Relaxed structures: SnSi4Ge5

Biaxial strain was applied to SnSi4Ge5 in the (0001) plane. Positive strain is tensile. Indices refer to the conventional cell of the ordered crystal (R3m). On the cubic axes of the simpler crystal in which Si and Sn aren't told apart, (0001) is of the type {111}. The atoms and the rest of the lattice relaxed, so that the only stress is the imposed one.

SnSi4Ge5 (R3m), -0.75% biaxial strain in the (0001) plane, relaxed in PBEsol (VASP):
{"group": "R3m", "cell": {"a": 3.961, "c": 49.269}, "sites": [["Ge", "3a", 0, 0, 0.1522], ["Ge", "3a", 0, 0, 0.3458], ["Ge", "3a", 0, 0, 0.5501], ["Ge", "3a", 0, 0, 0.7548], ["Ge", "3a", 0, 0, 0.948], ["Si", "3a", 0, 0, 0.201], ["Si", "3a", 0, 0, 0.5989], ["Si", "3a", 0, 0, 0.803], ["Si", "3a", 0, 0, 0.9968], ["Sn", "3a", 0, 0, 0.3993]]}

SnSi4Ge5 (R3m), -1.5% biaxial strain in the (0001) plane, relaxed in PBEsol (VASP):
{"group": "R3m", "cell": {"a": 3.931, "c": 49.452}, "sites": [["Ge", "3a", 0, 0, 0.1524], ["Ge", "3a", 0, 0, 0.3459], ["Ge", "3a", 0, 0, 0.5502], ["Ge", "3a", 0, 0, 0.755], ["Ge", "3a", 0, 0, 0.9481], ["Si", "3a", 0, 0, 0.2009], ["Si", "3a", 0, 0, 0.5988], ["Si", "3a", 0, 0, 0.803], ["Si", "3a", 0, 0, 0.9966], ["Sn", "3a", 0, 0, 0.399]]}

SnSi4Ge5 (R3m), -2.25% biaxial strain in the (0001) plane, relaxed in PBEsol (VASP):
{"group": "R3m", "cell": {"a": 3.901, "c": 49.661}, "sites": [["Ge", "3a", 0, 0, 0.0518], ["Ge", "3a", 0, 0, 0.2447], ["Ge", "3a", 0, 0, 0.4496], ["Ge", "3a", 0, 0, 0.6542], ["Ge", "3a", 0, 0, 0.8474], ["Si", "3a", 0, 0, 0.0035], ["Si", "3a", 0, 0, 0.197], ["Si", "3a", 0, 0, 0.4013], ["Si", "3a", 0, 0, 0.7991], ["Sn", "3a", 0, 0, 0.6012]]}

SnSi4Ge5 (R3m), -2.25% biaxial strain in the (0001) plane, other dimensions held, relaxed in PBEsol (VASP):
{"group": "R3m", "cell": {"a": 3.901, "c": 49.092}, "sites": [["Ge", "3a", 0, 0, 0.0519], ["Ge", "3a", 0, 0, 0.2449], ["Ge", "3a", 0, 0, 0.4497], ["Ge", "3a", 0, 0, 0.6542], ["Ge", "3a", 0, 0, 0.8476], ["Si", "3a", 0, 0, 0.0034], ["Si", "3a", 0, 0, 0.1969], ["Si", "3a", 0, 0, 0.4012], ["Si", "3a", 0, 0, 0.799], ["Sn", "3a", 0, 0, 0.6011]]}
